Relaxed structures: CaAl2ZrO6

In CaAl2ZrO6, every Al atom was replaced by Sc, Fe or Ru. Each began in the structure of CaAl2ZrO6, and the atoms and the lattice relaxed within its symmetry.

CaRu2ZrO6 (R32), spin-polarized, unstable to distortion according to a learned potential, relaxed in PBEsol (VASP):
{"group": "R32", "cell": {"a": 5.611, "c": 11.932}, "sites": [["Ca", "3b", 0, 0, 0.5], ["O", "9d", 0, 0.3669, 0], ["O", "9e", 0, 0.6077, 0.5], ["Ru", "6c", 0, 0, 0.2479], ["Zr", "3a", 0, 0, 0]]}

CaFe2ZrO6 (R32), held on the lattice of CaAl2ZrO6, spin-polarized, relaxed in PBEsol (VASP):
{"group": "R32", "cell": {"a": 5.208, "c": 12.52}, "sites": [["Ca", "3b", 0, 0, 0.5], ["Fe", "6c", 0, 0, 0.2484], ["O", "9d", 0, 0.388, 0], ["O", "9e", 0, 0.5737, 0.5], ["Zr", "3a", 0, 0, 0]]}
